Relaxed structures: SnGeSi2O8

In SnGeSi2O8, every Ge atom was replaced by C, Hf or Pb. Each began in the structure of SnGeSi2O8, and the atoms and the lattice relaxed within its symmetry.

SnPbSi2O8 (Pm), held on the lattice of SnGeSi2O8, relaxed in PBEsol (VASP):
{"group": "Pm", "cell": {"a": 4.363, "b": 2.87, "c": 8.893, "beta": 90.09}, "sites": [["O", "1a", 0.2516, 0, 0.1846], ["O", "1a", 0.3032, 0, 0.6462], ["O", "1a", 0.6898, 0, 0.8083], ["O", "1a", 0.7466, 0, 0.3706], ["O", "1b", 0.1878, 0.5, 0.4354], ["O", "1b", 0.2576, 0.5, 0.8746], ["O", "1b", 0.7304, 0.5, 0.08], ["O", "1b", 0.8027, 0.5, 0.5974], ["Pb", "1a", 0.0084, 0, 0.9838], ["Si", "1a", 0.0069, 0, 0.5166], ["Si", "1b", 0.5094, 0.5, 0.7277], ["Sn", "1b", 0.5055, 0.5, 0.2746]]}
